Relaxed structures from a DFT study of As on Si's site in ZrSiO4 (I41/amd)

They can include metastable forms and reference structures, such as a clean host or a free molecule. Learned potentials proposed many of the starting structures, and made any amorphous part.

A periodic cell (AsO64Si15Zr16, atomic moments summing to 0.8 μB), relaxed in r2SCAN:
96
Lattice="6.6226 -6.6226 5.988 6.6226 6.6226 5.988 -6.6226 -6.6226 5.988" pbc="T T T"
O -1.209 -1.638 2.668
O 1.224 -1.629 2.694
O 1.307 1.301 3.555
Si -0.005 -1.656 3.758
Zr 3.367 1.634 3.796
O 3.312 -2.889 4.176
O 3.365 -0.453 4.169
O 0.001 -2.898 4.808
O -0.071 -0.483 4.878
Zr -0.005 -4.977 5.241
Si 3.308 -1.663 5.241
O 4.488 -5.037 5.603
O -2.107 -4.956 5.677
O 2.074 -4.974 5.677
O -4.558 -4.937 5.686
O 2.123 1.671 5.741
O 4.565 1.657 5.688
O 2.083 -1.656 6.307
O 4.516 -1.611 6.316
Si 3.316 -4.975 6.725
Zr -0.01 -1.674 6.745
Zr 6.604 -1.607 6.689
Zr 6.63 4.987 6.749
Si -3.329 -4.973 6.751
Si 3.354 1.662 6.776
O 6.275 -3.664 6.928
O 6.628 -6.132 7.124
O 0.004 -6.189 7.152
O 0.001 -3.754 7.161
O 6.627 0.462 7.162
O 6.636 2.9 7.179
O -3.297 -6.202 7.805
O 3.339 -6.181 7.815
O 3.338 -3.747 7.789
O 3.34 0.44 7.841
O 3.363 2.886 7.837
O -3.36 -3.773 7.85
Zr -3.303 -8.28 8.24
Zr 3.321 -8.274 8.236
Si 0.024 -4.974 8.229
As 6.81 -4.788 8.232
Zr 3.313 -1.651 8.234
Si 6.62 1.674 8.242
O -1.21 -8.253 8.628
O 1.234 -8.228 8.635
O 7.821 -1.713 8.622
O -1.225 -1.668 8.67
O 1.218 -1.66 8.66
O 5.391 -1.645 8.667
O -1.185 -4.968 9.31
O 1.25 -4.961 9.293
O 5.469 -4.955 9.344
O 5.404 1.655 9.318
O 7.84 1.652 9.31
Si 0.01 -8.241 9.695
Zr 3.343 -4.962 9.721
Si 0.001 -1.651 9.735
Si 6.621 -1.678 9.721
Zr 9.918 1.643 9.725
Zr 3.31 1.661 9.748
O 3.309 -2.877 10.149
O 9.904 -0.458 10.137
O 3.31 -9.489 10.155
O 3.33 -7.051 10.165
O 9.935 -2.892 10.169
O 3.296 -0.431 10.174
O 0.016 -9.472 10.73
O 0.004 -7.03 10.784
O 0.011 -2.868 10.811
O 6.659 -2.905 10.788
O 6.638 -0.454 10.793
O 0.001 -0.43 10.803
Zr -0.039 -11.564 11.17
Si 3.308 -8.277 11.231
Zr 0.029 -4.941 11.233
Si 3.309 -1.662 11.229
Si 9.939 -1.663 11.227
Zr 6.652 -5.01 11.286
O 2.105 -4.961 11.646
O 4.542 -4.97 11.656
O 2.079 -8.28 12.289
O 4.512 -8.313 12.323
O 2.095 -1.662 12.31
O 4.538 -1.674 12.287
O 8.728 -1.658 12.305
O 11.165 -1.644 12.292
Si 3.32 -4.97 12.723
Zr 6.633 -1.659 12.708
O 6.626 -6.195 13.171
O 6.633 -3.743 13.159
O 3.301 -6.196 13.788
O 3.311 -3.753 13.798
Zr 3.302 -8.292 14.224
Si 6.631 -4.963 14.224
O 5.397 -4.97 15.274
O 7.851 -4.962 15.289
